Crystal record: W2CoSi (F-43m)

This crystal was derived from Mn2CoSi (F-43m) by replacing Mn by W.

How was it computed?
Our DFT code relaxed the cell in PBE, with our DFT code's soft PAW datasets, plane waves to 420 eV, Gaussian smearing of 0.1 eV. That geometry also served for r2SCAN (VASP). A copy was also relaxed with the machine-learned potential PET-OMat-S.

Computing times, on virtual CPUs of a shared Intel Xeon (Granite Rapids) server
Method | k-points | One run
PBE (our DFT code) | 12×12×12 | 63 s on 1 CPU
r2SCAN (VASP) | 12×12×12 | not given
HSE03 (our DFT code) | 7×7×7 | 2.2 min on 2 CPUs
PET-OMat-S | n/a | under 1 s on 1 CPU
One run is the wall time to compute the 4-atom cell from scratch, at fixed geometry with those k-points, plus any analysis of its bands, orbitals and charges, which differs between methods.

The density of states is a broadened average over interpolated bands, and can be 20% or more from the value at the Fermi level itself. Bulk W2CoSi was computed with parallel spins. At its relaxed geometry under PBE, the lower of two antiparallel starts ends about 25 meV per magnetic atom higher, and no other order was tried.

What does the calculation predict?
Formation energy (eV/atom): PBE gives 0.127, PET-OMat-S gives 0.120
Spin moment per atom (μB): PBE gives 0.22, r2SCAN gives 0.24
Volume per atom (Å³): PBE gives 13.93, PET-OMat-S gives 13.96
Bulk modulus (GPa): PBE gives 243, PET-OMat-S gives 243
Density of states at E_F (states/eV per atom): PBE gives 0.52, r2SCAN gives 0.39
Shear modulus (GPa): PBE gives 56, PET-OMat-S gives 56
Debye temperature from elasticity (K): PBE gives 285, PET-OMat-S gives 284
Highest phonon at Γ (cm⁻¹): PBE gives 259, PET-OMat-S gives 256

It has no band gap in PBE, and the states at the Fermi level are mainly W d and Co d.

What is known of its stability?
At 0 K, PBE finds no imaginary vibration at the zone centre. In PBE it is unstable against its elements.

Where are the atoms?
Cubic, F-43m (No. 216), with a = 6.063 Å
Si 4d (1/4, 1/4, 3/4)
W 4c (1/4, 1/4, 1/4), 4a (0, 0, 0)
Co 4b (0, 0, 1/2)